Relaxed structures: Ga2Al2P3Sb

In Ga2Al2P3Sb, one Ga atom in 8 (next to 3 P and 1 Sb) was replaced by B, Zn or Hg. All runs used one cell of 32 atoms, in which the atoms and the lattice relaxed.

Ga2Al2P3Sb (Pm), relaxed in PBEsol (VASP):
{"group": "Pm", "cell": {"a": 5.616, "b": 3.972, "c": 7.949, "beta": 90.12}, "sites": [["Al", "1a", 0.9842, 0, 0.5209], ["Al", "1b", 0.4876, 0.5, 0.7503], ["Ga", "1a", 0.9879, 0, 0.9808], ["Ga", "1b", 0.541, 0.5, 0.248], ["P", "1a", 0.25, 0, 0.7502], ["P", "1b", 0.7479, 0.5, 0.5112], ["P", "1b", 0.7509, 0.5, 0.9884], ["Sb", "1a", 0.2505, 0, 0.2501]]}

B substituting for Ga (next to 3 P and 1 Sb) in Ga2Al2P3Sb (Pm), 1 in 8, relaxed in r2SCAN (VASP):
32
Lattice="5.5671 0 -7.897 5.57 -7.8665 0.002 -5.57 -7.8665 -0.002" pbc="T T T"
Sb -1.242 -7.866 -6.123
Ga 2.492 -9.773 -5.975
Ga 8.175 -9.796 -5.968
Ga 2.492 -5.96 -5.975
Ga 8.175 -5.937 -5.968
Sb 4.136 -11.762 -5.929
Sb 4.196 -7.866 -5.881
Sb 4.136 -3.971 -5.929
P 1.421 -13.775 -3.883
P 1.421 -1.958 -3.883
Al 0.084 -11.795 -3.785
P 1.431 -9.819 -3.837
Al 0.093 -7.866 -3.839
P 1.431 -5.914 -3.837
Al 0.084 -3.938 -3.785
Al 5.671 -7.866 -3.713
P -1.416 -11.772 -1.968
Al -2.769 -9.787 -1.951
P -1.385 -7.866 -2.009
Al -2.769 -5.946 -1.951
P -1.416 -3.96 -1.968
Al 2.908 -9.809 -1.928
Al 2.908 -5.924 -1.928
P 4.36 -7.866 -1.746
Ga 0.071 -7.866 -0.154
B 5.636 -7.866 -0.17
P 1.232 -14.015 -0.105
Ga 0.051 -11.886 -0.144
P 1.39 -9.874 -0.096
P 1.39 -5.859 -0.096
Ga 0.051 -3.847 -0.144
P 1.232 -1.718 -0.105

B substituting for Ga (next to 3 P and 1 Sb) in Ga2Al2P3Sb (Pm), 1 in 8, relaxed in PBEsol (VASP):
32
Lattice="5.5568 0 -7.8789 5.5596 -7.8482 0.002 -5.5596 -7.8482 -0.002" pbc="T T T"
Sb -1.234 -7.848 -6.118
Ga 8.158 -9.773 -5.957
Ga 2.478 -9.744 -5.967
Ga 2.478 -5.952 -5.967
Ga 8.158 -5.924 -5.957
Sb 4.124 -11.729 -5.918
Sb 4.19 -7.848 -5.868
Sb 4.124 -3.967 -5.918
P 1.423 -13.743 -3.879
P 1.423 -1.953 -3.879
Al 0.085 -11.767 -3.777
P 1.436 -9.796 -3.83
Al 0.093 -7.848 -3.833
P 1.436 -5.901 -3.83
Al 0.085 -3.93 -3.777
Al 5.661 -7.848 -3.699
P -1.414 -11.743 -1.959
P -1.381 -7.848 -2.002
P -1.414 -3.954 -1.959
Al -2.767 -9.763 -1.94
Al 2.908 -9.783 -1.921
Al -2.767 -5.934 -1.94
Al 2.908 -5.914 -1.921
P 4.359 -7.848 -1.727
Ga 0.073 -7.848 -0.156
B 5.626 -7.848 -0.165
P 1.218 -13.994 -0.103
Ga 0.054 -11.864 -0.144
P 1.383 -9.854 -0.095
P 1.383 -5.842 -0.095
Ga 0.054 -3.832 -0.144
P 1.218 -1.703 -0.103

Zn substituting for Ga (next to 3 P and 1 Sb) in Ga2Al2P3Sb (Pm), 1 in 8, relaxed in r2SCAN (VASP):
32
Lattice="5.6837 0 -7.9707 5.6907 -7.8287 0.0049 -5.6907 -7.8287 -0.0049" pbc="T T T"
Sb 4.29 -11.761 -5.977
Ga 2.554 -9.8 -6.008
Ga 8.253 -9.749 -5.969
Sb -1.365 -7.829 -6.039
Sb 4.284 -7.829 -5.976
Ga 2.554 -5.857 -6.008
Ga 8.253 -5.908 -5.969
Sb 4.29 -3.897 -5.977
P 1.43 -13.705 -3.874
P 1.428 -9.785 -3.892
P 1.428 -5.872 -3.892
P 1.43 -1.952 -3.874
Al 0.083 -11.745 -3.807
Al 0.05 -7.829 -3.827
Al 5.744 -7.829 -3.777
Al 0.083 -3.913 -3.807
P -1.412 -11.753 -1.996
Al -2.777 -9.799 -1.969
Al 2.919 -9.764 -1.995
P -1.423 -7.829 -1.993
P 4.257 -7.829 -1.985
Al -2.777 -5.858 -1.969
Al 2.919 -5.893 -1.995
P -1.412 -3.905 -1.996
Ga 0.083 -11.755 -0.165
Ga 0.06 -7.829 -0.165
Zn 5.793 -7.829 -0.208
Ga 0.083 -3.902 -0.165
P 1.433 -13.694 -0.098
P 1.428 -9.78 -0.093
P 1.428 -5.877 -0.093
P 1.433 -1.963 -0.098

Zn substituting for Ga (next to 3 P and 1 Sb) in Ga2Al2P3Sb (Pm), 1 in 8, relaxed in PBEsol (VASP):
32
Lattice="5.6774 0 -7.955 5.684 -7.806 0.0046 -5.684 -7.806 -0.0046" pbc="T T T"
Sb 4.283 -11.726 -5.968
Ga 2.545 -9.772 -5.998
Ga 8.241 -9.717 -5.96
Sb -1.356 -7.806 -6.039
Sb 4.277 -7.806 -5.966
Ga 8.241 -5.895 -5.96
Ga 2.545 -5.84 -5.998
Sb 4.283 -3.885 -5.968
P 1.435 -13.667 -3.869
P 1.431 -9.756 -3.887
P 1.431 -5.856 -3.887
P 1.435 -1.945 -3.869
Al 0.083 -11.712 -3.801
Al 0.047 -7.806 -3.821
Al 5.737 -7.806 -3.771
Al 0.083 -3.9 -3.801
P -1.408 -11.718 -1.986
Al -2.773 -9.771 -1.962
Al 2.916 -9.737 -1.99
P -1.42 -7.806 -1.983
P 4.256 -7.806 -1.972
Al 2.916 -5.875 -1.99
Al -2.773 -5.841 -1.962
P -1.408 -3.893 -1.986
Ga 0.085 -11.719 -0.164
Ga 0.061 -7.806 -0.164
Zn 5.787 -7.806 -0.214
Ga 0.085 -3.893 -0.164
P 1.422 -13.661 -0.096
P 1.425 -9.751 -0.09
P 1.425 -5.861 -0.09
P 1.422 -1.951 -0.096

Hg substituting for Ga (next to 3 P and 1 Sb) in Ga2Al2P3Sb (Pm), 1 in 8, relaxed in r2SCAN (VASP):
32
Lattice="5.7067 0 -7.9798 5.713 -7.8977 0.0044 -5.713 -7.8977 -0.0044" pbc="T T T"
Sb 4.311 -11.881 -5.978
Ga 2.602 -9.907 -5.99
Ga 8.275 -9.858 -5.968
Sb 4.286 -7.898 -5.992
Ga 2.602 -5.889 -5.99
Ga 8.275 -5.938 -5.968
Sb 4.311 -3.915 -5.978
Sb 4.26 0 -5.956
P 1.425 -13.821 -3.868
P 1.414 -9.882 -3.903
P 1.414 -5.913 -3.903
P 1.425 -1.974 -3.868
Al 0.084 -11.855 -3.813
Al 0.062 -7.898 -3.812
Al 5.777 -7.898 -3.801
Al 0.084 -3.94 -3.813
P 4.173 -7.898 -2.11
P 4.303 -11.825 -2
Al -2.764 -9.903 -1.985
Al 2.904 -9.869 -2.009
P -1.433 -7.898 -1.988
Al -2.764 -5.893 -1.985
Al 2.904 -5.926 -2.009
P 4.303 -3.97 -2
Ga 0.081 -11.826 -0.163
Ga 0.063 -7.898 -0.163
Hg 5.844 -7.898 -0.217
Ga 0.081 -3.97 -0.163
P 1.519 -13.694 -0.089
P 1.426 -9.851 -0.091
P 1.426 -5.945 -0.091
P 1.519 -2.101 -0.089

Hg substituting for Ga (next to 3 P and 1 Sb) in Ga2Al2P3Sb (Pm), 1 in 8, relaxed in PBEsol (VASP):
32
Lattice="5.7024 0 -7.9581 5.7072 -7.8781 0.0032 -5.7072 -7.8781 -0.0032" pbc="T T T"
Sb 4.305 -11.856 -5.964
Ga 2.599 -9.884 -5.973
Ga 8.264 -9.829 -5.955
Sb 4.281 -7.878 -5.975
Sb 9.971 -7.878 -5.954
Ga 2.599 -5.872 -5.973
Ga 8.264 -5.928 -5.955
Sb 4.305 -3.901 -5.964
P 1.43 -13.788 -3.859
P 1.417 -9.857 -3.895
P 1.417 -5.899 -3.895
P 1.43 -1.968 -3.859
Al 0.085 -11.826 -3.802
Al 0.061 -7.878 -3.804
Al 5.774 -7.878 -3.787
Al 0.085 -3.93 -3.802
P 4.171 -7.878 -2.094
P -1.407 -11.839 -1.993
Al -2.759 -9.878 -1.977
Al 2.9 -9.847 -2
P -1.432 -7.878 -1.979
Al -2.759 -5.878 -1.977
Al 2.9 -5.909 -2
P -1.407 -3.917 -1.993
Ga 0.082 -11.797 -0.161
Ga 0.062 -7.878 -0.161
Hg 5.847 -7.878 -0.232
Ga 0.082 -3.959 -0.161
P 1.51 -13.667 -0.088
P 1.419 -9.827 -0.088
P 1.419 -5.93 -0.088
P 1.51 -2.09 -0.088
